Relaxed structures: HfMn4Ga

In HfMn4Ga, one Ga atom in 4 was replaced by Li, Ge or Cd. All runs used one cell of 24 atoms, in which the atoms and the lattice relaxed.

HfMn4Ga (F-43m), spin-polarized, relaxed in r2SCAN (VASP) (doubtful):
{"group": "F-43m", "cell": {"a": 6.949}, "sites": [["Ga", "4c", 0.25, 0.25, 0.25], ["Hf", "4a", 0, 0, 0], ["Mn", "16e", 0.1253, 0.1253, 0.6253]]}

HfMn4Ga (F-43m), spin-polarized, relaxed in PBEsol (our DFT code):
{"group": "F-43m", "cell": {"a": 6.712}, "sites": [["Ga", "4c", 0.25, 0.25, 0.25], ["Hf", "4a", 0, 0, 0], ["Mn", "16e", 0.1235, 0.1235, 0.6235]]}

Li substituting for Ga in HfMn4Ga (F-43m), 1 in 4, spin-polarized, relaxed in r2SCAN (our DFT code) (doubtful):
{"group": "P-43m", "cell": {"a": 7.172}, "sites": [["Ga", "3d", 0, 0, 0.5], ["Hf", "4e", 0.251, 0.251, 0.251], ["Li", "1b", 0.5, 0.5, 0.5], ["Mn", "4e", 0.128, 0.128, 0.872], ["Mn", "12i", 0.1178, 0.3724, 0.6276]]}

Li substituting for Ga in HfMn4Ga (F-43m), 1 in 4, spin-polarized, relaxed in PBEsol (our DFT code):
{"group": "P-43m", "cell": {"a": 6.708}, "sites": [["Ga", "3d", 0, 0, 0.5], ["Hf", "4e", 0.2525, 0.2525, 0.2525], ["Li", "1b", 0.5, 0.5, 0.5], ["Mn", "4e", 0.1259, 0.1259, 0.8741], ["Mn", "12i", 0.125, 0.3727, 0.6273]]}

Ge substituting for Ga in HfMn4Ga (F-43m), 1 in 4, spin-polarized, relaxed in r2SCAN (our DFT code) (doubtful):
{"group": "P-43m", "cell": {"a": 6.986}, "sites": [["Ga", "3d", 0, 0, 0.5], ["Ge", "1b", 0.5, 0.5, 0.5], ["Hf", "4e", 0.2529, 0.2529, 0.2529], ["Mn", "4e", 0.1299, 0.1299, 0.8701], ["Mn", "12i", 0.1229, 0.3744, 0.6256]]}

Ge substituting for Ga in HfMn4Ga (F-43m), 1 in 4, spin-polarized, relaxed in PBEsol (our DFT code) (doubtful):
{"group": "P-43m", "cell": {"a": 6.722}, "sites": [["Ga", "3d", 0, 0, 0.5], ["Ge", "1b", 0.5, 0.5, 0.5], ["Hf", "4e", 0.2497, 0.2497, 0.2497], ["Mn", "4e", 0.1272, 0.1272, 0.8728], ["Mn", "12i", 0.1269, 0.3739, 0.6261]]}

Cd substituting for Ga in HfMn4Ga (F-43m), 1 in 4, spin-polarized, relaxed in r2SCAN (our DFT code) (doubtful):
{"group": "P-43m", "cell": {"a": 7.136}, "sites": [["Cd", "1b", 0.5, 0.5, 0.5], ["Ga", "3d", 0, 0, 0.5], ["Hf", "4e", 0.2499, 0.2499, 0.2499], ["Mn", "4e", 0.1282, 0.1282, 0.8718], ["Mn", "12i", 0.1169, 0.3716, 0.6284]]}

Cd substituting for Ga in HfMn4Ga (F-43m), 1 in 4, spin-polarized, relaxed in PBEsol (our DFT code):
{"group": "P-43m", "cell": {"a": 6.743}, "sites": [["Cd", "1b", 0.5, 0.5, 0.5], ["Ga", "3d", 0, 0, 0.5], ["Hf", "4e", 0.2491, 0.2491, 0.2491], ["Mn", "4e", 0.1264, 0.1264, 0.8736], ["Mn", "12i", 0.123, 0.372, 0.628]]}
